Relaxed structures from a DFT study of interstitial C in ZrO2 (Pca21)

They can include metastable forms and reference structures, such as a clean host or a free molecule. Learned potentials proposed many of the starting structures, and made any amorphous part.

A periodic cell (CO64Zr32, charge +4), relaxed in r2SCAN:
97
Lattice="10.5722 0 0 5.2861 -10.1442 0 5.2861 0 -10.1948" pbc="T T T"
Zr 18.643 -6.242 -10.182
Zr 13.372 -1.156 -10.182
Zr 10.759 -8.824 -10.058
Zr 13.404 -6.224 -10.147
Zr 10.744 -3.842 -10.141
Zr 8.095 -1.156 -10.128
O 14.67 -9.899 -8.913
O 19.933 -9.93 -8.883
O 12.008 -5.2 -8.919
O 17.278 -5.215 -8.925
O 9.322 -4.843 -8.933
O 14.678 -4.843 -8.9
O 11.999 -0.165 -8.898
O 6.755 -0.134 -8.839
O 6.06 -2.8 -8.458
O 16.603 -7.925 -8.376
O 8.662 -7.259 -8.366
O 13.935 -2.182 -8.398
O 11.346 -7.915 -8.293
O 13.959 -7.223 -8.345
O 11.293 -2.869 -8.3
O 8.706 -2.157 -8.305
Zr 10.389 -6.23 -7.729
Zr 7.758 -3.852 -7.663
Zr 13.127 -3.882 -7.651
Zr 5.106 -1.161 -7.657
Zr 10.479 -1.089 -7.745
Zr 13.11 -8.911 -7.603
Zr 18.347 -8.934 -7.611
Zr 15.739 -6.231 -7.647
O 14.444 -10.106 -6.371
O 11.949 -5.468 -6.443
O 6.563 -5.227 -6.361
O 9.242 -4.834 -6.415
O 6.423 -0.122 -6.358
O 9.12 -9.943 -6.335
O 14.491 -4.889 -6.342
O 11.765 -0.239 -6.315
O 7.2 -2.806 -5.857
O 4.528 -2.213 -5.856
O 7.229 -7.968 -5.777
O 15.176 -7.322 -5.835
O 9.89 -7.181 -5.827
O 12.419 -2.939 -5.797
O 12.584 -8.061 -5.689
Zr 10.921 -4.255 -5.254
O 9.738 -2.345 -5.284
Zr 7.84 -1.023 -5.171
Zr 10.667 -8.89 -5.073
Zr 13.489 -6.327 -5.088
Zr 8.095 -6.24 -5.121
Zr 5.452 -3.879 -5.092
Zr 13.384 -1.19 -5.082
Zr 16.034 -8.994 -5.044
C 9.754 -2.486 -4.011
O 9.339 -9.963 -3.795
O 14.585 -9.979 -3.789
O 6.695 -5.309 -3.8
O 12.026 -5.202 -3.817
O 14.69 -4.908 -3.795
O 9.36 -4.849 -3.845
O 6.645 -0.167 -3.784
O 12.01 -0.21 -3.728
O 10.872 -2.739 -3.41
O 11.266 -7.91 -3.255
O 8.648 -7.225 -3.293
O 6.048 -2.848 -3.283
O 3.318 -2.229 -3.294
O 8.686 -2.219 -3.326
O 5.972 -8.021 -3.213
O 13.945 -7.239 -3.219
Zr 7.822 -8.897 -2.515
Zr 13.008 -8.911 -2.55
Zr 5.147 -6.299 -2.514
Zr 10.4 -6.23 -2.513
Zr 7.654 -4.013 -2.476
Zr 13.177 -3.935 -2.485
Zr 5.094 -1.177 -2.508
Zr 10.487 -0.835 -2.274
O 11.802 -5.191 -1.278
O 3.878 -4.864 -1.254
O 9.15 -4.841 -1.258
O 6.51 -0.166 -1.26
O 9.145 -9.952 -1.242
O 14.444 -9.834 -1.22
O 6.499 -5.226 -1.25
O 1.27 -0.027 -1.125
O 12.439 -2.748 -0.878
O 9.844 -2.107 -0.754
O 7.23 -7.855 -0.711
O 12.502 -7.915 -0.737
O 9.867 -7.228 -0.735
O 7.205 -2.836 -0.745
O 4.55 -2.181 -0.693
O 4.603 -7.178 -0.634
Zr 10.746 -8.91 -0.012
Zr 10.737 -3.831 -0.016

A periodic cell (CO64Zr32, charge +3, atomic moments summing to 0.7 μB), relaxed in r2SCAN:
97
Lattice="10.5722 0 0 5.2861 -10.1442 0 5.2861 0 -10.1948" pbc="T T T"
Zr 10.752 -3.922 -10.185
O 17.278 -5.203 -8.968
O 14.652 -9.964 -8.914
O 19.913 -10.017 -8.915
O 12.011 -5.322 -8.891
O 9.385 -4.929 -8.892
O 12.023 -0.265 -8.921
O 6.74 -0.221 -8.876
O 14.719 -4.557 -8.845
O 11.3 -8.016 -8.365
O 16.574 -7.994 -8.385
O 8.641 -7.297 -8.363
O 13.958 -7.159 -8.393
O 16.278 -2.911 -8.373
O 14.067 -2.371 -8.392
O 8.581 -2.236 -8.378
C 15.005 -3.346 -8.251
O 11.298 -2.9 -8.347
Zr 18.318 -8.993 -7.667
Zr 13.113 -8.921 -7.642
Zr 15.744 -6.363 -7.553
Zr 10.395 -6.334 -7.638
Zr 7.835 -3.971 -7.612
Zr 10.393 -1.202 -7.641
Zr 12.836 -4.015 -7.453
Zr 5.202 -0.934 -7.527
O 14.442 -9.995 -6.366
O 9.175 -9.929 -6.367
O 6.483 -5.248 -6.369
O 11.813 -0.238 -6.373
O 11.686 -5.279 -6.311
O 14.385 -4.995 -6.333
O 9.102 -4.931 -6.338
O 6.555 -0.102 -6.319
O 7.203 -7.976 -5.863
O 12.515 -7.927 -5.854
O 7.175 -2.849 -5.911
O 4.582 -2.171 -5.858
O 9.86 -7.28 -5.797
O 15.166 -7.347 -5.839
O 9.854 -2.233 -5.835
O 12.469 -2.912 -5.736
Zr 16.041 -9.034 -5.085
Zr 8.069 -6.317 -5.073
Zr 5.445 -3.882 -5.094
Zr 8.107 -1.218 -5.084
Zr 13.408 -1.202 -5.087
Zr 10.754 -8.921 -5.033
Zr 13.385 -6.31 -5.035
Zr 10.673 -3.897 -4.998
O 9.369 -9.993 -3.821
O 14.664 -10.002 -3.808
O 6.724 -5.279 -3.816
O 12.018 -5.281 -3.828
O 9.343 -4.944 -3.784
O 14.683 -4.921 -3.805
O 12.012 -0.252 -3.81
O 6.738 -0.21 -3.805
O 6.043 -7.991 -3.293
O 11.342 -7.977 -3.261
O 8.672 -7.33 -3.277
O 13.977 -7.301 -3.259
O 6.041 -2.897 -3.303
O 8.686 -2.254 -3.306
O 3.398 -2.231 -3.303
O 11.287 -2.973 -3.159
Zr 7.788 -9.026 -2.565
Zr 10.416 -6.317 -2.565
Zr 13.146 -3.945 -2.594
Zr 5.156 -1.215 -2.558
Zr 13.101 -8.998 -2.546
Zr 5.172 -6.298 -2.546
Zr 7.78 -3.919 -2.543
Zr 10.438 -1.222 -2.538
O 9.191 -9.977 -1.275
O 14.473 -9.996 -1.275
O 11.893 -5.367 -1.348
O 6.541 -5.291 -1.259
O 3.91 -4.914 -1.255
O 6.55 -0.228 -1.282
O 9.198 -4.936 -1.244
O 1.254 -0.226 -1.249
O 7.229 -7.993 -0.737
O 12.542 -8.012 -0.699
O 4.611 -7.304 -0.715
O 9.878 -7.287 -0.716
O 1.982 -2.915 -0.733
O 7.232 -2.907 -0.728
O 4.602 -2.214 -0.72
O 9.862 -2.237 -0.73
Zr 10.872 -3.961 -0.266
Zr 8.059 -6.34 -0.052
Zr 8.086 -1.189 -0.083
Zr 5.457 -9.006 -0.003
Zr 10.764 -8.996 -0.026
Zr 13.416 -6.297 -0.002
Zr 2.853 -1.19 -0.005

A periodic cell (CO64Zr32, charge +3, atomic moments summing to 0.7 μB), relaxed in r2SCAN:
97
Lattice="10.5722 0 0 5.2861 -10.1442 0 5.2861 0 -10.1948" pbc="T T T"
Zr 16.129 -9.112 -10.167
Zr 10.63 -3.827 -10.188
Zr 10.643 -8.985 -10.129
C 14.073 -7.883 -10.096
O 14.627 -10.019 -8.881
O 19.906 -9.975 -8.919
O 17.29 -5.257 -8.946
O 11.943 -5.189 -8.883
O 9.337 -4.914 -8.931
O 14.605 -4.861 -8.945
O 6.684 -0.213 -8.921
O 12.005 -0.198 -8.919
O 13.901 -7.409 -8.804
O 11.293 -7.956 -8.373
O 16.551 -7.951 -8.394
O 8.644 -7.299 -8.413
O 5.979 -2.907 -8.369
O 11.247 -2.86 -8.374
O 8.629 -2.229 -8.436
O 13.9 -2.176 -8.357
Zr 15.759 -6.221 -7.672
Zr 7.771 -3.886 -7.659
Zr 5.095 -1.22 -7.653
Zr 12.98 -9.077 -7.593
Zr 18.322 -8.953 -7.628
Zr 10.378 -6.269 -7.638
Zr 13.016 -3.821 -7.596
Zr 10.382 -1.205 -7.612
O 9.128 -9.954 -6.379
O 6.476 -5.273 -6.396
O 11.765 -5.254 -6.37
O 9.114 -4.905 -6.386
O 14.417 -4.91 -6.415
O 6.479 -0.199 -6.375
O 11.746 -0.166 -6.366
O 14.383 -9.984 -6.337
O 15.064 -7.315 -5.998
O 12.46 -7.936 -5.891
O 7.18 -7.946 -5.817
O 9.823 -7.261 -5.824
O 7.199 -2.897 -5.819
O 12.462 -2.866 -5.821
O 4.535 -2.198 -5.841
O 9.811 -2.208 -5.832
Zr 10.714 -8.94 -5.115
Zr 15.974 -8.946 -5.107
Zr 8.061 -6.255 -5.098
Zr 13.351 -6.249 -5.14
Zr 5.416 -3.886 -5.131
Zr 10.696 -3.884 -5.116
Zr 8.063 -1.204 -5.072
Zr 13.351 -1.171 -5.123
O 9.315 -9.93 -3.855
O 6.669 -5.248 -3.851
O 9.316 -4.867 -3.862
O 14.596 -4.875 -3.862
O 14.64 -9.953 -3.809
O 11.962 -5.259 -3.843
O 6.682 -0.156 -3.837
O 11.975 -0.194 -3.837
O 13.939 -7.286 -3.352
O 6.031 -7.93 -3.272
O 11.271 -7.932 -3.282
O 5.987 -2.854 -3.307
O 11.251 -2.879 -3.275
O 3.34 -2.169 -3.294
O 8.652 -7.23 -3.233
O 8.632 -2.145 -3.239
Zr 7.797 -8.99 -2.658
Zr 13.056 -8.969 -2.57
Zr 5.078 -6.248 -2.605
Zr 10.436 -6.193 -2.646
Zr 13.034 -3.869 -2.587
Zr 7.729 -3.832 -2.64
Zr 5.105 -1.161 -2.601
Zr 10.432 -1.147 -2.537
O 9.207 -4.769 -1.363
O 9.186 -9.931 -1.307
O 14.422 -9.944 -1.265
O 11.769 -5.28 -1.285
O 6.436 -5.207 -1.326
O 3.82 -4.892 -1.294
O 6.552 -0.282 -1.293
O 1.239 -0.027 -1.271
O 12.47 -7.968 -0.756
O 4.648 -7.268 -0.753
O 1.929 -2.845 -0.767
O 4.575 -2.155 -0.765
O 7.27 -3.008 -0.651
O 9.904 -2.128 -0.689
O 7.602 -7.879 -0.588
O 9.798 -7.215 -0.556
Zr 7.966 -5.741 -0.072
Zr 13.374 -6.269 -0.022
Zr 10.781 -3.846 -0.028
Zr 2.809 -1.163 -0.02
Zr 8.103 -1.229 -0.024

A periodic cell (CO64Zr32, charge +2), relaxed in r2SCAN:
97
Lattice="10.5722 0 0 5.2861 -10.1442 0 5.2861 0 -10.1948" pbc="T T T"
Zr 10.719 -8.928 -10.184
Zr 16.1 -8.863 -10.185
Zr 13.333 -6.257 -10.181
Zr 18.693 -6.236 -10.174
Zr 10.746 -3.856 -10.191
Zr 15.91 -3.944 -10.168
Zr 13.405 -1.172 -10.174
Zr 8.206 -0.925 -10.161
O 19.958 -9.958 -8.9
O 14.669 -9.869 -8.891
O 11.989 -5.213 -8.925
O 17.283 -5.212 -8.947
O 9.362 -4.855 -8.926
O 14.621 -4.859 -8.919
O 12.026 -0.154 -8.912
O 6.735 -0.129 -8.891
O 6.035 -2.834 -8.49
O 11.294 -7.906 -8.379
O 8.659 -7.252 -8.393
O 11.302 -2.854 -8.359
O 8.652 -2.161 -8.442
O 13.954 -2.184 -8.355
O 16.603 -7.917 -8.343
O 13.9 -7.208 -8.308
Zr 15.707 -6.242 -7.655
Zr 7.777 -3.846 -7.672
Zr 10.405 -1.173 -7.664
Zr 13.039 -8.917 -7.607
Zr 18.36 -8.935 -7.646
Zr 10.413 -6.234 -7.645
Zr 13.04 -3.865 -7.632
Zr 5.158 -1.176 -7.647
O 14.431 -9.956 -6.362
O 9.144 -9.94 -6.362
O 6.509 -5.251 -6.387
O 11.796 -5.246 -6.39
O 9.126 -4.885 -6.382
O 14.454 -4.878 -6.397
O 11.802 -0.204 -6.37
O 6.481 -0.177 -6.338
O 7.176 -2.847 -5.875
O 9.833 -2.204 -5.867
O 7.218 -7.976 -5.808
O 12.469 -7.983 -5.78
O 9.852 -7.264 -5.818
O 15.148 -7.28 -5.837
O 12.5 -2.901 -5.773
O 4.531 -2.192 -5.805
Zr 13.393 -6.298 -5.196
Zr 13.339 -1.145 -5.189
Zr 10.694 -8.965 -5.056
Zr 16.02 -8.968 -5.098
Zr 8.068 -6.253 -5.118
Zr 5.445 -3.88 -5.125
Zr 10.674 -3.898 -5.122
Zr 8.084 -1.168 -5.109
O 11.855 -5.479 -3.907
O 14.576 -4.896 -3.879
O 9.326 -10.103 -3.789
O 14.649 -9.96 -3.815
O 6.663 -5.251 -3.832
O 9.287 -4.905 -3.826
O 11.99 -0.264 -3.808
O 6.738 -0.181 -3.798
O 5.989 -7.973 -3.278
O 8.618 -7.31 -3.285
O 13.898 -7.217 -3.284
O 11.256 -2.994 -3.302
O 5.919 -2.848 -3.27
O 8.633 -2.2 -3.294
O 11.216 -8.043 -3.181
O 3.207 -2.337 -3.112
Zr 12.929 -4.285 -2.704
Zr 13.093 -8.939 -2.554
Zr 5.134 -6.267 -2.565
Zr 7.732 -3.886 -2.558
Zr 10.387 -1.221 -2.561
Zr 7.746 -9 -2.543
Zr 10.311 -6.32 -2.546
Zr 5.256 -1.094 -2.466
C 2.831 -1.889 -1.947
O 14.448 -9.97 -1.267
O 6.468 -5.236 -1.277
O 11.76 -5.219 -1.286
O 3.822 -4.86 -1.299
O 9.088 -4.881 -1.278
O 9.301 -9.702 -1.226
O 2.122 -2.699 -1.185
O 1.188 -0.119 -1.247
O 6.586 -0.15 -1.249
O 7.234 -7.942 -0.73
O 12.542 -7.905 -0.734
O 4.587 -7.239 -0.749
O 7.246 -2.857 -0.733
O 9.933 -2.208 -0.736
O 9.901 -7.138 -0.616
O 4.693 -2.069 -0.632

A periodic cell (CO64Zr32, charge +2), relaxed in r2SCAN:
97
Lattice="10.5722 0 0 5.2861 -10.1442 0 5.2861 0 -10.1948" pbc="T T T"
Zr 10.726 -3.902 -10.186
O 19.885 -9.986 -8.974
O 6.684 -0.038 -8.983
O 14.659 -9.962 -8.921
O 11.977 -5.331 -8.851
O 17.29 -5.305 -8.917
O 9.288 -4.926 -8.898
O 14.64 -4.895 -8.914
O 11.95 -0.269 -8.938
C 10.222 -8.105 -8.649
O 16.675 -7.934 -8.389
O 9.057 -7.465 -8.369
O 13.88 -7.288 -8.356
O 5.99 -2.867 -8.403
O 13.918 -2.176 -8.382
O 11.244 -2.981 -8.311
O 8.618 -2.162 -8.346
O 11.066 -8.036 -7.661
Zr 7.716 -3.867 -7.672
Zr 5.147 -1.164 -7.679
Zr 10.403 -1.234 -7.663
Zr 18.237 -9.106 -7.628
Zr 13.149 -9.021 -7.616
Zr 15.7 -6.25 -7.645
Zr 13.107 -3.868 -7.635
Zr 10.435 -5.914 -7.416
O 14.473 -9.973 -6.387
O 9.191 -9.91 -6.402
O 6.515 -5.25 -6.375
O 14.462 -4.882 -6.366
O 6.544 -0.198 -6.401
O 11.81 -0.19 -6.401
O 11.861 -5.163 -6.266
O 9.148 -4.774 -6.329
O 7.26 -7.948 -5.853
O 4.605 -2.173 -5.865
O 15.193 -7.255 -5.829
O 7.221 -2.878 -5.84
O 12.535 -2.836 -5.812
O 9.896 -2.144 -5.775
O 12.606 -7.988 -5.713
O 9.903 -7.076 -5.63
Zr 16.034 -8.953 -5.093
Zr 10.77 -8.899 -5.141
Zr 13.419 -6.246 -5.057
Zr 5.461 -3.869 -5.101
Zr 8.077 -1.184 -5.11
Zr 13.435 -1.168 -5.107
Zr 8.076 -6.251 -5.049
Zr 10.763 -3.799 -4.997
O 14.631 -9.943 -3.864
O 12.011 -0.181 -3.881
O 9.384 -9.925 -3.843
O 6.716 -5.246 -3.801
O 12.027 -5.242 -3.78
O 9.356 -4.855 -3.791
O 14.669 -4.871 -3.811
O 6.702 -0.173 -3.848
O 11.276 -7.953 -3.258
O 13.946 -7.24 -3.269
O 6.021 -2.867 -3.275
O 3.383 -2.172 -3.292
O 8.648 -2.204 -3.294
O 6 -7.994 -3.25
O 8.609 -7.232 -3.221
O 11.325 -2.884 -3.224
Zr 7.817 -8.99 -2.589
Zr 13.037 -8.939 -2.604
Zr 5.149 -6.255 -2.56
Zr 10.408 -6.247 -2.565
Zr 5.149 -1.169 -2.568
Zr 10.397 -1.194 -2.629
Zr 7.776 -3.895 -2.538
Zr 13.102 -3.868 -2.542
O 14.421 -10.015 -1.371
O 1.31 -0.321 -1.379
O 9.176 -9.953 -1.278
O 11.817 -5.279 -1.272
O 3.886 -4.88 -1.272
O 9.16 -4.889 -1.26
O 6.527 -0.187 -1.29
O 6.509 -5.271 -1.239
O 4.515 -7.276 -0.82
O 9.865 -2.195 -0.753
O 7.184 -7.975 -0.73
O 12.524 -7.965 -0.719
O 9.862 -7.265 -0.708
O 1.969 -2.93 -0.675
O 7.208 -2.915 -0.691
O 4.584 -2.198 -0.717
Zr 5.409 -9.053 -0.334
Zr 13.35 -6.214 -0.098
Zr 10.746 -8.969 -0.029
Zr 8.093 -6.274 -0.014
Zr 10.731 -3.891 -0.028
Zr 2.81 -1.177 -0.016
Zr 8.084 -1.218 -0.045

A periodic cell (CO64Zr32, charge +1, atomic moments summing to 0.8 μB), relaxed in r2SCAN:
97
Lattice="10.5722 0 0 5.2861 -10.1442 0 5.2861 0 -10.1948" pbc="T T T"
Zr 8.024 -1.208 -10.193
Zr 18.65 -6.142 -10.129
Zr 15.945 -9.254 -10.047
O 14.662 -4.931 -8.952
O 14.573 -10.065 -8.853
O 19.906 -9.954 -8.927
O 12.015 -5.266 -8.937
O 17.312 -5.109 -8.851
O 9.366 -4.902 -8.913
O 11.985 -0.281 -8.912
O 6.69 -0.162 -8.921
O 13.975 -7.329 -8.479
O 11.266 -7.939 -8.387
O 8.545 -7.27 -8.371
O 5.991 -2.815 -8.401
O 8.63 -2.226 -8.381
O 13.926 -2.215 -8.407
O 11.261 -2.932 -8.332
O 16.45 -8.225 -8.028
Zr 15.738 -6.319 -7.679
Zr 13.074 -3.899 -7.661
Zr 5.105 -1.177 -7.65
Zr 13.036 -8.964 -7.645
Zr 18.331 -8.993 -7.598
Zr 10.391 -6.268 -7.643
Zr 7.764 -3.85 -7.592
Zr 10.4 -1.255 -7.587
O 14.413 -9.978 -6.355
O 11.792 -5.287 -6.404
O 9.141 -4.902 -6.375
O 14.446 -4.925 -6.411
O 6.487 -0.197 -6.371
O 9.136 -9.979 -6.347
O 6.494 -5.308 -6.349
O 11.799 -0.262 -6.336
O 12.492 -7.963 -5.856
O 9.846 -7.263 -5.829
O 15.132 -7.261 -5.819
O 7.184 -2.896 -5.791
O 12.506 -2.909 -5.837
O 4.549 -2.219 -5.834
O 9.815 -2.219 -5.819
O 7.258 -8.012 -5.731
Zr 10.71 -8.964 -5.108
Zr 16.015 -8.965 -5.141
Zr 8.056 -6.259 -5.099
Zr 13.382 -6.277 -5.13
Zr 5.419 -3.917 -5.105
Zr 10.743 -3.9 -5.149
Zr 8.059 -1.188 -5.096
Zr 13.364 -1.204 -5.083
O 11.975 -5.251 -3.877
O 9.319 -4.841 -3.867
O 14.617 -9.951 -3.838
O 9.338 -9.949 -3.801
O 6.689 -5.264 -3.809
O 14.607 -4.894 -3.831
O 6.676 -0.196 -3.832
O 11.972 -0.189 -3.816
O 5.975 -7.953 -3.268
O 11.295 -7.926 -3.344
O 13.902 -7.273 -3.286
O 5.962 -2.892 -3.261
O 11.265 -2.867 -3.325
O 3.337 -2.177 -3.257
O 8.601 -2.167 -3.251
O 8.653 -7.239 -3.243
Zr 10.416 -6.18 -2.704
Zr 7.741 -8.953 -2.571
Zr 13.034 -8.995 -2.639
Zr 7.741 -3.886 -2.554
Zr 13.033 -3.883 -2.58
Zr 10.403 -1.178 -2.579
Zr 5.09 -6.267 -2.544
Zr 5.098 -1.196 -2.548
O 14.395 -9.916 -1.282
O 6.466 -5.257 -1.27
O 11.76 -5.174 -1.349
O 9.131 -4.947 -1.305
O 3.844 -4.831 -1.269
O 1.184 -0.166 -1.276
O 6.511 -0.21 -1.273
O 9.116 -9.95 -1.233
O 12.358 -7.887 -0.825
O 10.129 -7.288 -0.815
O 1.916 -2.868 -0.758
O 9.856 -2.188 -0.756
O 7.257 -7.932 -0.739
O 4.515 -7.254 -0.717
O 7.219 -2.906 -0.71
O 4.583 -2.147 -0.687
C 11.353 -7.18 -0.166
Zr 5.425 -8.942 -0.012
Zr 8.04 -6.216 -0.001
Zr 5.43 -3.872 -0.006
Zr 10.725 -3.864 0.001
Zr 8.112 -1.202 -0.036

A periodic cell (CO64Zr32, charge +1, atomic moments summing to 0.7 μB), relaxed in r2SCAN:
97
Lattice="10.5722 0 0 5.2861 -10.1442 0 5.2861 0 -10.1948" pbc="T T T"
Zr 18.649 -6.28 -10.16
Zr 15.955 -3.915 -10.152
O 14.6 -9.988 -8.96
O 19.896 -9.962 -8.939
O 11.964 -5.255 -8.943
O 17.24 -5.317 -8.893
O 9.346 -4.908 -8.921
O 14.59 -4.906 -8.894
O 6.671 -0.214 -8.931
O 11.966 -0.198 -8.944
O 11.274 -2.87 -8.456
O 8.678 -2.221 -8.457
O 11.266 -7.959 -8.376
O 16.537 -7.973 -8.358
O 8.64 -7.272 -8.369
O 13.911 -7.276 -8.373
O 13.903 -2.187 -8.381
O 5.919 -2.929 -8.283
Zr 13.042 -8.975 -7.672
Zr 18.314 -8.963 -7.684
Zr 7.742 -3.879 -7.701
Zr 13.036 -3.88 -7.655
Zr 5.121 -1.177 -7.654
Zr 10.394 -1.184 -7.687
Zr 10.402 -6.254 -7.641
Zr 15.684 -6.26 -7.637
O 14.433 -9.96 -6.396
O 9.146 -9.923 -6.411
O 6.491 -5.256 -6.356
O 11.777 -5.223 -6.387
O 9.129 -4.869 -6.383
O 14.423 -4.869 -6.369
O 6.497 -0.174 -6.38
O 11.796 -0.185 -6.391
O 12.5 -7.92 -5.856
O 7.228 -2.866 -5.883
O 9.879 -2.192 -5.855
O 7.225 -7.949 -5.842
O 15.144 -7.259 -5.809
O 9.86 -7.223 -5.812
O 12.491 -2.861 -5.837
O 4.553 -2.163 -5.82
Zr 13.363 -1.131 -5.199
Zr 10.753 -8.905 -5.142
Zr 16.035 -8.947 -5.11
Zr 8.061 -6.232 -5.12
Zr 13.38 -6.228 -5.122
Zr 5.447 -3.865 -5.116
Zr 10.721 -3.891 -5.099
Zr 8.126 -1.205 -5.136
O 9.389 -9.98 -3.878
O 6.823 -0.097 -3.873
O 14.696 -9.956 -3.831
O 11.93 -5.324 -3.847
O 6.699 -5.227 -3.815
O 9.329 -4.877 -3.826
O 14.628 -4.877 -3.813
O 12.055 -0.224 -3.819
O 6.097 -2.773 -3.388
O 6.008 -7.963 -3.288
O 8.618 -7.282 -3.289
O 13.921 -7.234 -3.295
O 3.525 -2.274 -3.34
O 8.694 -2.199 -3.309
O 11.269 -7.992 -3.248
O 11.346 -2.901 -3.223
Zr 5.362 -1.006 -2.69
Zr 5.13 -6.265 -2.579
Zr 10.353 -6.296 -2.578
Zr 7.769 -3.872 -2.566
Zr 10.42 -1.183 -2.563
Zr 7.795 -8.99 -2.54
Zr 13.126 -8.909 -2.54
Zr 12.925 -4.072 -2.436
C 3.296 -2.039 -2.034
O 14.444 -9.976 -1.284
O 9.25 -9.873 -1.283
O 6.492 -5.269 -1.278
O 11.751 -5.342 -1.268
O 9.111 -4.889 -1.272
O 1.191 -0.169 -1.265
O 6.559 -0.174 -1.285
O 3.856 -4.935 -1.248
O 4.44 -2.325 -1.188
O 4.555 -7.29 -0.765
O 7.12 -2.845 -0.771
O 7.218 -7.974 -0.727
O 12.516 -7.972 -0.705
O 9.855 -7.24 -0.714
O 9.841 -2.21 -0.737
O 1.908 -3.09 -0.404
Zr 5.42 -8.951 -0.002
Zr 10.725 -8.947 -0.01
Zr 8.085 -6.282 -0.005
Zr 5.456 -3.971 -0.008
Zr 2.723 -1.17 -0.049
Zr 8.098 -1.191 -0.01

A periodic cell (CO64Zr32), relaxed in r2SCAN:
97
Lattice="10.5722 0 0 5.2861 -10.1442 0 5.2861 0 -10.1948" pbc="T T T"
O 17.321 -5.194 -9.03
O 14.587 -4.778 -9.007
O 14.669 -9.932 -8.906
O 19.92 -9.936 -8.918
O 11.99 -5.264 -8.947
O 9.356 -4.883 -8.949
O 6.733 -0.174 -8.914
O 11.992 -0.183 -8.938
O 16.689 -7.888 -8.594
O 11.304 -7.95 -8.354
O 8.646 -7.252 -8.38
O 13.976 -7.243 -8.413
O 5.998 -2.855 -8.423
O 11.286 -2.882 -8.376
O 8.656 -2.159 -8.374
O 13.901 -2.156 -8.349
Zr 15.79 -6.19 -7.898
Zr 18.324 -8.97 -7.718
Zr 13.094 -8.937 -7.661
Zr 10.414 -6.252 -7.691
Zr 7.781 -3.861 -7.706
Zr 13.059 -3.902 -7.673
Zr 5.132 -1.171 -7.677
Zr 10.42 -1.175 -7.642
O 6.549 -5.177 -6.481
O 9.121 -9.906 -6.374
O 11.79 -5.266 -6.39
O 14.463 -5.018 -6.424
O 9.186 -4.824 -6.407
O 6.475 -0.162 -6.379
O 11.839 -0.192 -6.388
O 14.385 -10.004 -6.34
C 16.012 -7.493 -6.181
O 17.493 -7.731 -5.879
O 9.794 -7.268 -5.857
O 7.218 -2.872 -5.862
O 4.578 -2.206 -5.865
O 12.6 -7.937 -5.808
O 12.537 -2.915 -5.814
O 9.895 -2.151 -5.789
Zr 5.436 -3.93 -5.166
Zr 10.727 -8.956 -5.122
Zr 13.348 -6.214 -5.056
Zr 8.126 -6.145 -5.144
Zr 10.745 -3.864 -5.128
Zr 8.038 -1.208 -5.096
Zr 13.398 -1.188 -5.131
O 15.382 -7.086 -4.973
Zr 15.957 -9.155 -4.94
O 6.688 -5.273 -3.878
O 11.968 -5.248 -3.853
O 9.338 -4.879 -3.865
O 9.354 -9.958 -3.848
O 14.586 -4.798 -3.841
O 12.018 -0.258 -3.811
O 6.663 -0.198 -3.839
O 14.537 -10.019 -3.748
O 11.245 -7.958 -3.313
O 8.59 -7.268 -3.342
O 5.989 -2.889 -3.33
O 11.261 -2.905 -3.253
O 3.343 -2.172 -3.284
O 8.625 -2.225 -3.271
O 13.795 -7.175 -3.105
O 5.954 -8.142 -3.01
Zr 5.096 -6.315 -2.645
Zr 10.39 -6.257 -2.588
Zr 7.732 -3.902 -2.578
Zr 13.065 -3.884 -2.57
Zr 5.111 -1.208 -2.579
Zr 7.785 -8.969 -2.529
Zr 13.018 -8.975 -2.55
Zr 10.394 -1.222 -2.508
O 9.151 -9.98 -1.275
O 6.492 -5.295 -1.324
O 11.788 -5.269 -1.328
O 3.874 -4.897 -1.304
O 9.144 -4.891 -1.333
O 1.226 -0.229 -1.252
O 6.501 -0.208 -1.293
O 14.422 -9.959 -1.248
O 12.508 -7.978 -0.77
O 9.859 -7.254 -0.781
O 7.277 -7.999 -0.659
O 4.61 -7.246 -0.696
O 1.944 -2.878 -0.742
O 7.216 -2.9 -0.748
O 4.578 -2.208 -0.743
O 9.846 -2.181 -0.718
Zr 13.402 -6.29 -0.069
Zr 10.747 -3.873 -0.079
Zr 5.468 -8.959 -0.022
Zr 10.737 -8.961 -0.05
Zr 8.076 -6.245 -0.042
Zr 5.442 -3.911 -0.04
Zr 2.81 -1.183 -0.005
Zr 8.075 -1.196 -0.005
